Triclinic Bi4Y3InO12 from first principles

Bi4Y3InO12 was modelled from BiInO3 (Pna21) by replacing 75% of the In by Y in an ordered pattern.

Structure relaxed by r2SCAN in the program VASP. Also run on that structure: the hybrid HSE06 (VASP).

Computing times, on virtual CPUs of a shared Intel Xeon server
Method | k-points | One run
r2SCAN (VASP) | 4×4×3 | 4.8 min on 12 CPUs
rSCAN (VASP) | 4×4×3 | 4.8 min on 8 CPUs
HSE06 (VASP) | 2×2×2 | 8.7 min on 16 CPUs
One run is the wall time to compute the 20-atom cell from scratch, at fixed geometry with those k-points, plus any analysis of its bands, orbitals and charges, which differs between methods.

Spin-orbit coupling is left out of the properties listed below, though the crystal holds Bi. Optical values are for the mean permittivity over polarisations, from direct transitions, broadened by 0.1 eV or more, and lack excitons, local fields and phonons. They have a k-mesh of their own (6×6×4), which can leave them a few per cent off. For HSE06 they come from the transitions of r2SCAN, all moved by the difference between the direct gaps, which can jump by a few tenths of an eV where that gap changes its k-point or its bands. The onset of absorption is not the band gap. In tests on known crystals, it was typically 23% too low in PBEsol and 8% too low in r2SCAN, but 9% too high with the hybrid HSE06.

Property | Method and value
Band gap (eV) | r2SCAN gives 3.49, HSE06 gives 4.22
Formation energy (eV/atom) | r2SCAN gives −2.335
Volume per atom (Å³) | r2SCAN gives 15.11
Onset of strong absorption (10 per μm), in eV | r2SCAN gives 3.78, HSE06 gives 4.49

In r2SCAN the gap is indirect; the valence edge is mainly O p; the conduction edge is mainly Bi p and O p.

At 0 K, the machine-learned potential MACE-MPA-0 finds no imaginary vibration in a supercell of 80 atoms. Its r2SCAN energy of mixing from BiInO3 and BiYO3 in the Pna21 structure is +4 meV/atom.

The crystal is triclinic (P1). Its primitive cell in POSCAR format:
Bi4Y3InO12
1.0
6.1307 -0.0051 -0.0175
-0.0049 5.7309 0.0251
-0.0244 0.0368 8.602
O Y In Bi
12 3 1 4
Direct
0.0464 0.6307 0.9662
0.9528 0.3742 0.4694
0.4456 0.1209 0.4696
0.5503 0.8822 0.9591
0.1699 0.1475 0.7317
0.8399 0.8524 0.2262
0.3432 0.6534 0.2254
0.6605 0.3312 0.731
0.1983 0.1919 0.1359
0.7937 0.8072 0.6431
0.3047 0.6876 0.6452
0.6974 0.318 0.1365
0.0033 0.4988 0.7276
0.998 0.5006 0.2234
0.4966 0.0056 0.2224
0.5022 0.993 0.7215
0.0597 0.0084 0.5097
0.9385 0.9958 0.001
0.4421 0.5105 0.0017
0.5569 0.4902 0.5116